Relaxed structures: K2CuNiF6

In K2CuNiF6, one K atom in 6 was replaced by Ca, Sr or Ba. All runs used one cell of 30 atoms, in which the atoms and the lattice relaxed.

K2CuNiF6 (I4/mmm), spin-polarized, relaxed in PBEsol:
{"group": "I4/mmm", "cell": {"a": 5.613, "c": 8.066}, "sites": [["Cu", "2a", 0, 0, 0], ["F", "4e", 0, 0, 0.2585], ["F", "8h", 0.2476, 0.2476, 0.5], ["K", "4d", 0, 0.5, 0.25], ["Ni", "2b", 0, 0, 0.5]]}

K2CuNiF6 (I4/mmm), spin-polarized, relaxed in r2SCAN (doubtful):
{"group": "I4/mmm", "cell": {"a": 5.556, "c": 8.438}, "sites": [["Cu", "2a", 0, 0, 0], ["F", "4e", 0, 0, 0.2683], ["F", "8h", 0.2447, 0.2447, 0], ["K", "4d", 0, 0.5, 0.25], ["Ni", "2b", 0, 0, 0.5]]}

Ca substituting for K in K2CuNiF6 (I4/mmm), 1 in 6, spin-polarized, relaxed in PBEsol:
30
Lattice="-5.6633 0.0092 0.0098 0.0092 -5.6616 -0.0081 2.8049 2.8445 12.0024" pbc="T T T"
F -1.593 -4.431 0.031
F -4.448 -3.933 0.046
Ni -2.795 -2.841 0.05
F -4.048 -1.283 0.065
F -1.11 -1.841 0.48
Ca 0.215 -3.037 1.985
F -3.072 -2.918 2.011
K -2.822 -0.02 1.994
F 0.067 0.248 1.968
F -1.074 -3.943 3.747
F -4.661 -1.636 3.712
F -1.63 -1.168 3.932
Ni -0.037 0.026 3.943
F -4.116 -4.4 3.985
Cu -2.844 -2.794 4.023
F -0.051 -0.023 5.895
F -2.819 -2.77 6.008
K -0.015 -2.806 6.013
K -2.851 0.025 6.07
F 1.409 1.456 7.94
Ni -2.85 -2.813 8
F 1.425 -1.423 7.997
Cu -0.015 0.021 8
F -1.463 1.455 7.998
F -1.453 -1.416 8.057
K -0.038 -2.796 9.934
F -2.894 -2.89 9.994
K -2.851 0.019 9.965
F 0.097 0.094 10.104
Cu 2.796 2.797 11.971

Sr substituting for K in K2CuNiF6 (I4/mmm), 1 in 6, spin-polarized, relaxed in PBEsol:
30
Lattice="-5.7036 0.023 -0.0025 0.023 -5.7036 -0.0025 2.8461 2.8461 11.954" pbc="T T T"
Ni -2.857 -2.833 0.042
F -1.389 -4.159 0.154
F -4.317 -1.504 0.16
F -4.317 -4.155 0.303
Sr -0.059 -2.788 2.001
F -2.682 -2.729 2.006
F -0.119 -0.165 1.996
K -2.868 0.021 2.001
F -4.373 -4.211 3.694
F -1.32 -4.234 3.84
F -4.392 -1.435 3.845
Cu -2.86 -2.836 4.019
F -1.367 -1.423 4.018
Ni -0.014 0.01 3.96
F 0.074 0.094 5.909
F -2.921 -2.906 5.993
K 0 -2.841 6.036
K -2.849 0.009 6.028
F -1.451 -1.435 7.894
Ni -2.848 -2.834 7.976
F 1.456 -1.457 7.978
Cu -0.008 0.007 7.978
F -1.472 1.471 7.978
F 1.434 1.449 8.062
K 0.013 -2.855 9.926
K -2.864 0.022 9.918
F -2.776 -2.761 9.958
F -0.096 -0.075 10.047
Cu 2.858 -2.845 11.934
F 1.422 1.366 11.938

Sr substituting for K in K2CuNiF6 (I4/mmm), 1 in 6, spin-polarized, relaxed in r2SCAN (doubtful):
30
Lattice="-5.7856 0.1907 0.0001 0.1907 -5.7856 0.0001 2.7975 2.7975 11.8649" pbc="T T T"
Ni -2.819 -2.794 0.029
F -1.313 -4.096 0.16
F -4.313 -1.488 0.182
F -4.264 -4.156 0.401
Sr 0.044 -2.85 1.988
F -2.534 -2.612 2.024
F -0.195 -0.272 1.952
K -2.893 0.087 1.988
F -4.245 -4.137 3.575
F -1.127 -4.278 3.794
F -4.495 -1.303 3.816
Ni -0.012 0.013 3.946
Cu -2.818 -2.791 3.988
F -1.432 -1.377 4.155
F -2.975 -2.967 5.915
F 0.155 0.171 5.918
K 0.073 -2.879 6.001
K -2.899 0.091 5.989
F -1.388 -1.364 7.714
Ni -2.81 -2.793 7.921
F 1.575 -1.583 7.92
Cu -0.014 0.005 7.92
F -1.601 1.592 7.92
F 1.355 1.379 8.127
K -2.915 0.109 9.84
K 0.092 -2.896 9.852
F -2.636 -2.628 9.926
F -0.179 -0.163 9.923
F 1.368 1.424 11.686
Cu 2.973 -2.976 11.853

Ba substituting for K in K2CuNiF6 (I4/mmm), 1 in 6, spin-polarized, relaxed in PBEsol:
{"group": "I-4m2", "cell": {"a": 5.684, "c": 24.368}, "sites": [["Ba", "2c", 0, 0.5, 0.25], ["Cu", "2a", 0, 0, 0], ["Cu", "4e", 0, 0, 0.3359], ["F", "4e", 0, 0, 0.0858], ["F", "4e", 0, 0, 0.2482], ["F", "4e", 0, 0, 0.4193], ["F", "8g", 0.2464, 0.2464, 0.5], ["F", "16j", 0.2411, 0.2511, 0.1694], ["K", "2d", 0, 0.5, 0.75], ["K", "4f", 0, 0.5, 0.0797], ["K", "4f", 0, 0.5, 0.5811], ["Ni", "2b", 0, 0, 0.5], ["Ni", "4e", 0, 0, 0.166]]}

Ba substituting for K in K2CuNiF6 (I4/mmm), 1 in 6, spin-polarized, relaxed in r2SCAN (doubtful):
{"group": "I-4m2", "cell": {"a": 5.645, "c": 25.311}, "sites": [["Ba", "2a", 0, 0, 0], ["Cu", "2d", 0, 0.5, 0.75], ["Cu", "4f", 0, 0.5, 0.0871], ["F", "4f", 0, 0.5, 0.1718], ["F", "4f", 0, 0.5, 0.5053], ["F", "4f", 0, 0.5, 0.6616], ["F", "8h", 0.2466, 0.2534, 0.75], ["F", "16j", 0.2441, 0.2469, 0.0804], ["K", "2b", 0, 0, 0.5], ["K", "4e", 0, 0, 0.1699], ["K", "4e", 0, 0, 0.3311], ["Ni", "2c", 0, 0.5, 0.25], ["Ni", "4f", 0, 0.5, 0.5846]]}
